Relaxed structures: HfZrTaSi6

In HfZrTaSi6, one Ta atom in 4 was replaced by Nb, W or Pb. All runs used one cell of 36 atoms, in which the atoms and the lattice relaxed.

Nb substituting for Ta in HfZrTaSi6 (P2), 1 in 4, relaxed in r2SCAN:
36
Lattice="2.4704 -6.7569 4.2479 -2.4704 -6.7569 -4.2479 7.3442 0 -4.2093" pbc="T T T"
Si 4.866 -6.79 -7.128
Zr 6.106 -4.507 -6.332
Si 2.443 -6.79 -5.562
Si 6.153 -9.003 -4.895
Si 3.58 -4.479 -4.896
Si 6.15 -2.246 -4.894
Hf -0.016 -6.757 -4.236
Hf 4.891 -6.757 -4.219
Si 1.294 -4.48 -3.56
Si 6.199 -11.236 -3.543
Si 3.628 -9.003 -3.543
Si 6.202 -4.479 -3.541
Si 3.631 -2.246 -3.544
Si 2.431 -6.789 -2.898
Si 7.338 -6.79 -2.876
Zr 3.672 -11.262 -2.105
Ta 1.218 -9.006 -2.114
Ta 6.125 -9.007 -2.097
Zr 3.675 -4.507 -2.105
Nb 1.218 -2.25 -2.114
Ta 6.127 -2.25 -2.093
Si 0.006 -6.789 -1.331
Si 4.916 -6.79 -1.31
Si 1.146 -11.235 -0.667
Si 3.716 -9.003 -0.67
Si 1.143 -4.48 -0.668
Si 3.719 -2.246 -0.666
Si 6.052 -4.479 -0.647
Hf 2.453 -6.757 0.007
Hf 7.361 -6.757 0.029
Si 1.188 -9.003 0.685
Si 3.761 -4.478 0.686
Si 1.191 -2.246 0.689
Si 4.899 -6.789 1.35
Zr 1.236 -4.506 2.125
Si 2.478 -6.789 2.917

Nb substituting for Ta in HfZrTaSi6 (P2), 1 in 4, relaxed in PBEsol:
36
Lattice="2.4502 -6.7412 4.22 -2.4502 -6.7412 -4.22 7.2977 0 -4.1894" pbc="T T T"
Si 4.841 -6.771 -7.076
Zr 6.07 -4.498 -6.298
Si 2.428 -6.771 -5.542
Si 6.108 -8.984 -4.875
Si 3.571 -4.47 -4.874
Si 6.107 -2.242 -4.875
Hf -0.012 -6.739 -4.21
Hf 4.861 -6.741 -4.197
Si 6.147 -11.211 -3.521
Si 3.613 -8.984 -3.519
Si 1.275 -4.469 -3.533
Si 6.15 -4.47 -3.52
Si 3.615 -2.242 -3.519
Si 2.419 -6.77 -2.87
Si 7.293 -6.771 -2.852
Zr 3.648 -11.237 -2.095
Ta 1.212 -8.985 -2.102
Ta 6.085 -8.986 -2.089
Zr 3.652 -4.498 -2.096
Nb 1.212 -2.245 -2.102
Ta 6.087 -2.245 -2.085
Si 0.005 -6.77 -1.335
Si 4.881 -6.771 -1.318
Si 1.151 -11.21 -0.668
Si 3.684 -8.984 -0.671
Si 1.149 -4.469 -0.671
Si 6.024 -4.47 -0.653
Si 3.685 -2.242 -0.671
Hf 2.436 -6.739 0.005
Hf 7.311 -6.741 0.023
Si 1.189 -8.983 0.687
Si 3.723 -4.469 0.683
Si 1.19 -2.243 0.686
Si 4.867 -6.772 1.351
Zr 1.226 -4.496 2.11
Si 2.457 -6.772 2.884

W substituting for Ta in HfZrTaSi6 (P2), 1 in 4, relaxed in r2SCAN:
36
Lattice="2.4683 -6.7339 4.2379 -2.4683 -6.7339 -4.2379 7.3248 0 -4.1916" pbc="T T T"
Si 4.848 -6.768 -7.117
Zr 6.084 -4.491 -6.308
Si 2.428 -6.763 -5.541
Si 6.13 -8.977 -4.881
Si 3.562 -4.466 -4.881
Si 6.145 -2.24 -4.884
Hf -0.018 -6.727 -4.218
Hf 4.876 -6.736 -4.203
Si 6.176 -11.204 -3.531
Si 3.623 -8.977 -3.525
Si 6.191 -4.466 -3.526
Si 1.288 -4.436 -3.54
Si 3.608 -2.24 -3.522
Si 2.424 -6.76 -2.893
Si 7.325 -6.763 -2.865
Zr 3.65 -11.226 -2.087
Ta 1.214 -8.972 -2.107
Ta 6.116 -8.979 -2.084
Zr 3.669 -4.491 -2.099
W 1.214 -2.242 -2.107
Ta 6.105 -2.245 -2.084
Si 0.005 -6.76 -1.322
Si 4.905 -6.768 -1.29
Si 1.141 -11.195 -0.655
Si 3.707 -8.971 -0.653
Si 1.14 -4.436 -0.675
Si 3.692 -2.236 -0.674
Si 6.045 -4.47 -0.637
Hf 2.446 -6.727 0.004
Hf 7.345 -6.745 0.035
Si 1.205 -8.97 0.697
Si 3.756 -4.461 0.678
Si 1.19 -2.237 0.676
Si 4.883 -6.792 1.351
Zr 1.246 -4.492 2.11
Si 2.481 -6.792 2.91

W substituting for Ta in HfZrTaSi6 (P2), 1 in 4, relaxed in PBEsol:
36
Lattice="2.4479 -6.7212 4.2105 -2.4479 -6.7212 -4.2105 7.2801 0 -4.1738" pbc="T T T"
Si 4.825 -6.75 -7.064
Zr 6.051 -4.483 -6.276
Si 2.415 -6.747 -5.524
Si 6.089 -8.961 -4.862
Si 3.556 -4.461 -4.86
Si 6.101 -2.237 -4.864
Hf -0.014 -6.713 -4.194
Hf 4.848 -6.723 -4.183
Si 6.126 -11.184 -3.51
Si 3.607 -8.961 -3.504
Si 6.14 -4.461 -3.506
Si 1.27 -4.43 -3.517
Si 3.595 -2.237 -3.502
Si 2.413 -6.744 -2.865
Si 7.281 -6.747 -2.842
Zr 3.629 -11.206 -2.079
Ta 1.208 -8.955 -2.096
Ta 6.078 -8.961 -2.078
Zr 3.645 -4.483 -2.09
W 1.208 -2.238 -2.096
Ta 6.066 -2.24 -2.078
Si 4.871 -6.75 -1.302
Si 0.003 -6.744 -1.328
Si 1.146 -11.177 -0.658
Si 3.676 -8.955 -0.659
Si 1.146 -4.43 -0.675
Si 3.661 -2.233 -0.677
Si 6.018 -4.463 -0.646
Hf 2.43 -6.713 0.002
Hf 7.296 -6.731 0.027
Si 1.203 -8.954 0.696
Si 3.718 -4.455 0.677
Si 1.188 -2.234 0.677
Si 4.853 -6.775 1.349
Zr 1.235 -4.485 2.098
Si 2.459 -6.775 2.879

Pb substituting for Ta in HfZrTaSi6 (P2), 1 in 4, relaxed in r2SCAN:
36
Lattice="2.5001 -6.8354 4.2706 -2.5001 -6.8354 -4.2706 7.4365 0 -4.2338" pbc="T T T"
Si 4.933 -6.859 -7.151
Si 2.476 -6.867 -5.601
Si 6.204 -9.106 -4.884
Si 3.666 -4.515 -4.918
Si 6.037 -2.326 -4.878
Hf -0.035 -6.888 -4.286
Hf 4.952 -6.795 -4.243
Si 6.283 -11.351 -3.565
Si 3.701 -9.106 -3.602
Si 1.389 -4.803 -3.627
Si 6.239 -4.515 -3.568
Si 3.867 -2.326 -3.608
Si 2.501 -6.922 -2.89
Si 7.428 -6.867 -2.885
Zr -1.239 -4.58 -2.152
Zr 3.758 -11.359 -2.101
Ta 1.234 -9.118 -2.126
Ta 6.186 -9.104 -2.095
Zr 3.707 -4.58 -2.1
Zr 8.647 -4.524 -2.115
Pb 1.234 -2.297 -2.126
Ta 6.219 -2.269 -2.12
Si -0.033 -6.922 -1.362
Si 4.972 -6.859 -1.335
Si 3.728 -9.023 -0.936
Si 1.207 -11.327 -0.668
Si 6.122 -4.516 -0.651
Si 1.079 -4.803 -0.625
Si 3.999 -2.268 -0.571
Hf 2.503 -6.888 0.033
Hf 7.452 -6.823 0.028
Si 0.969 -9.104 0.59
Si 3.761 -4.492 0.687
Si 1.241 -2.188 0.954
Si 4.982 -6.639 1.245
Si 2.486 -6.639 3.044

Pb substituting for Ta in HfZrTaSi6 (P2), 1 in 4, relaxed in PBEsol:
36
Lattice="2.4755 -6.8152 4.2397 -2.4755 -6.8152 -4.2397 7.3821 0 -4.2142" pbc="T T T"
Si 4.903 -6.833 -7.098
Si 2.456 -6.84 -5.577
Si 6.153 -9.076 -4.869
Si 3.651 -4.505 -4.902
Si 6.013 -2.306 -4.857
Hf -0.034 -6.869 -4.261
Hf 4.918 -6.777 -4.221
Si 3.682 -9.076 -3.572
Si 1.359 -4.768 -3.609
Si 3.822 -2.306 -3.584
Si 6.227 -11.321 -3.544
Si 6.184 -4.505 -3.539
Si 2.481 -6.894 -2.862
Si 7.38 -6.84 -2.864
Zr 3.727 -11.323 -2.093
Ta 1.227 -9.092 -2.113
Ta 6.14 -9.075 -2.089
Zr -1.224 -4.565 -2.132
Zr 3.677 -4.565 -2.095
Zr 8.584 -4.508 -2.108
Pb 1.227 -2.297 -2.113
Ta 6.171 -2.26 -2.113
Si -0.027 -6.894 -1.365
Si 4.932 -6.833 -1.343
Si 3.705 -9.015 -0.9
Si 1.214 -11.302 -0.668
Si 6.084 -4.506 -0.658
Si 1.094 -4.768 -0.618
Si 3.954 -2.268 -0.578
Hf 2.487 -6.869 0.034
Hf 7.393 -6.802 0.019
Si 0.975 -9.083 0.591
Si 3.715 -4.487 0.681
Si 1.223 -2.2 0.913
Si 4.95 -6.638 1.257
Si 2.455 -6.638 2.996
